Relaxed structures: La2Y4Sn3O2

Films of La2Y4Sn3O2 with (101) faces were cut to different thicknesses. Each has the bulk's composition, and bare surfaces. Indices refer to the conventional cell of the ordered crystal (I4/mmm). The in-plane lattice was held at the bulk's, and all atoms relaxed.

La2Y4Sn3O2 (I4/mmm), relaxed in r2SCAN+rVV10:
{"group": "I4/mmm", "cell": {"a": 4.682, "c": 25.588}, "sites": [["La", "4e", 0, 0, 0.3057], ["O", "4e", 0, 0, 0.4081], ["Sn", "2a", 0, 0, 0], ["Sn", "4e", 0, 0, 0.1718], ["Y", "8g", 0, 0.5, 0.0805]]}

The (101) surface of La2Y4Sn3O2 (I4/mmm), 4.6 Å film, relaxed in r2SCAN:
11
Lattice="4.6995 0 0 -2.3497 13.0633 0 0 0 16.8298" pbc="T T F"
Y 0 1.662 6.606
O 2.35 1.913 6.858
La 2.35 4.453 7.105
Sn 2.35 7.818 7.709
Y 0 10.063 7.856
Sn 2.35 12.217 8.415
Y 2.35 1.308 8.974
Sn 0 3.553 9.121
La 0 6.919 9.725
O 0 9.458 9.972
Y 2.35 9.709 10.223

The (101) surface of La2Y4Sn3O2 (I4/mmm), 4.6 Å film, relaxed in PBEsol:
11
Lattice="4.6453 0 0 -2.3226 12.907 0 0 0 16.8298" pbc="T T F"
Y 0 1.645 6.634
O 2.323 1.91 6.857
La 2.323 4.403 7.159
Sn 2.323 7.736 7.685
Y 0 9.949 7.854
Sn 2.323 12.071 8.415
Y 2.323 1.286 8.976
Sn 0 3.499 9.145
La 0 6.832 9.671
O 0 9.325 9.973
Y 2.323 9.591 10.196

The (101) surface of La2Y4Sn3O2 (I4/mmm), 4.6 Å film, relaxed in r2SCAN+rVV10:
11
Lattice="4.6828 0 0 -2.3414 13.0052 0 0 0 16.8298" pbc="T T F"
Y 0 1.648 6.597
O 2.341 1.905 6.858
La 2.341 4.44 7.099
Sn 2.341 7.782 7.715
Y 0 10.014 7.851
Sn 2.341 12.163 8.415
Y 2.341 1.307 8.978
Sn 0 3.539 9.115
La 0 6.881 9.731
O 0 9.416 9.972
Y 2.341 9.673 10.232

The (101) surface of La2Y4Sn3O2 (I4/mmm), 9.1 Å film, relaxed in r2SCAN:
22
Lattice="4.6995 0 0 -2.3497 13.0633 0 0 0 21.3991" pbc="T T F"
Y 0 1.726 6.466
O 2.35 2.025 6.664
La 2.35 4.439 7.057
Sn 2.35 7.846 7.742
Y 0 9.974 7.921
Sn 2.35 12.187 8.203
Y 2.35 1.102 8.795
Sn 0 3.442 9.159
La 0 6.878 9.824
O 0 9.534 10.219
Y 2.35 9.802 10.264
Y 0 0.724 11.135
O 2.35 0.992 11.18
La 2.35 3.647 11.575
Sn 2.35 7.084 12.24
Y 0 9.424 12.604
Sn 2.35 11.402 13.196
Y 2.35 0.552 13.478
Sn 0 2.68 13.657
La 0 6.086 14.342
O 0 8.501 14.735
Y 2.35 8.799 14.933

The (101) surface of La2Y4Sn3O2 (I4/mmm), 9.1 Å film, relaxed in PBEsol:
22
Lattice="4.6453 0 0 -2.3226 12.907 0 0 0 21.3991" pbc="T T F"
Y 0 1.692 6.534
O 2.323 2.044 6.675
La 2.323 4.392 7.171
Sn 2.323 7.727 7.799
Y 0 9.838 7.969
Sn 2.323 12.031 8.204
Y 2.323 1.083 8.826
Sn 0 3.386 9.181
La 0 6.777 9.864
O 0 9.43 10.221
Y 2.323 9.704 10.279
Y 0 0.696 11.121
O 2.323 0.97 11.178
La 2.323 3.622 11.536
Sn 2.323 7.014 12.218
Y 0 9.317 12.574
Sn 2.323 11.276 13.195
Y 2.323 0.561 13.43
Sn 0 2.673 13.6
La 0 6.008 14.228
O 0 8.356 14.724
Y 2.323 8.707 14.865

The (101) surface of La2Y4Sn3O2 (I4/mmm), 9.1 Å film, relaxed in r2SCAN+rVV10:
22
Lattice="4.6828 0 0 -2.3414 13.0052 0 0 0 21.3991" pbc="T T F"
Y 0 1.715 6.465
O 2.341 2.013 6.668
La 2.341 4.431 7.067
Sn 2.341 7.804 7.756
Y 0 9.927 7.923
Sn 2.341 12.129 8.21
Y 2.341 1.098 8.798
Sn 0 3.425 9.159
La 0 6.838 9.836
O 0 9.492 10.223
Y 2.341 9.761 10.269
Y 0 0.718 11.131
O 2.341 0.987 11.176
La 2.341 3.641 11.563
Sn 2.341 7.054 12.24
Y 0 9.381 12.601
Sn 2.341 11.355 13.189
Y 2.341 0.552 13.476
Sn 0 2.675 13.643
La 0 6.048 14.332
O 0 8.466 14.731
Y 2.341 8.764 14.934

The (101) surface of La2Y4Sn3O2 (I4/mmm), 13.7 Å film, relaxed in r2SCAN:
33
Lattice="4.6995 0 0 -2.3497 13.0633 0 0 0 25.9684" pbc="T T F"
Y 0 1.74 6.441
O 2.35 2.034 6.645
La 2.35 4.458 7.069
Sn 2.35 7.82 7.716
Y 0 9.92 7.9
Sn 2.35 12.167 8.148
Y 2.35 1.068 8.741
Sn 0 3.454 9.16
La 0 6.84 9.839
O 0 9.501 10.194
Y 2.35 9.785 10.259
Y 0 0.726 11.052
O 2.35 1.013 11.094
La 2.35 3.591 11.587
Sn 2.35 7.065 12.231
Y 0 9.356 12.59
Sn 2.35 11.371 12.984
Y 2.35 0.324 13.378
Sn 0 2.614 13.738
La 0 6.089 14.381
O 0 8.667 14.874
Y 2.35 8.954 14.916
Y 2.35 12.958 15.71
O 2.35 0.178 15.775
La 2.35 2.84 16.129
Sn 2.35 6.226 16.808
Y 0 8.612 17.228
Sn 2.35 10.576 17.82
Y 0 12.823 18.068
Sn 0 1.86 18.252
La 0 5.222 18.899
O 0 7.646 19.323
Y 2.35 7.94 19.528

The (101) surface of La2Y4Sn3O2 (I4/mmm), 13.7 Å film, relaxed in PBEsol:
33
Lattice="4.6453 0 0 -2.3226 12.907 0 0 0 25.9684" pbc="T T F"
Y 0 1.713 6.536
O 2.323 2.05 6.688
La 2.323 4.411 7.199
Sn 2.323 7.712 7.78
Y 0 9.794 7.964
Sn 2.323 12.011 8.185
Y 2.323 1.06 8.798
Sn 0 3.404 9.212
La 0 6.747 9.901
O 0 9.378 10.219
Y 2.323 9.667 10.292
Y 0 0.713 11.071
O 2.323 1 11.119
La 2.323 3.561 11.603
Sn 2.323 6.975 12.247
Y 0 9.234 12.595
Sn 2.323 11.235 12.984
Y 2.323 0.329 13.373
Sn 0 2.589 13.722
La 0 6.003 14.365
O 0 8.564 14.85
Y 2.323 8.851 14.898
O 2.323 0.186 15.749
Y 2.323 12.804 15.676
La 2.323 2.817 16.067
Sn 2.323 6.16 16.756
Y 0 8.504 17.171
Sn 2.323 10.46 17.784
Y 0 12.677 18.005
Sn 0 1.852 18.189
La 0 5.153 18.77
O 0 7.514 19.281
Y 2.323 7.851 19.432

The (101) surface of La2Y4Sn3O2 (I4/mmm), 13.7 Å film, relaxed in r2SCAN+rVV10:
33
Lattice="4.6828 0 0 -2.3414 13.0052 0 0 0 25.9684" pbc="T T F"
Y 0 1.726 6.45
O 2.341 2.022 6.658
La 2.341 4.446 7.088
Sn 2.341 7.78 7.737
Y 0 9.876 7.908
Sn 2.341 12.109 8.163
Y 2.341 1.065 8.754
Sn 0 3.437 9.171
La 0 6.802 9.859
O 0 9.458 10.204
Y 2.341 9.743 10.269
Y 0 0.722 11.057
O 2.341 1.005 11.099
La 2.341 3.585 11.591
Sn 2.341 7.031 12.237
Y 0 9.314 12.592
Sn 2.341 11.321 12.984
Y 2.341 0.323 13.376
Sn 0 2.606 13.731
La 0 6.051 14.377
O 0 8.631 14.869
Y 2.341 8.914 14.912
Y 2.341 12.898 15.7
O 2.341 0.179 15.764
La 2.341 2.835 16.11
Sn 2.341 6.199 16.798
Y 0 8.572 17.214
Sn 2.341 10.533 17.805
Y 0 12.766 18.06
Sn 0 1.857 18.232
La 0 5.191 18.881
O 0 7.614 19.31
Y 2.341 7.911 19.519
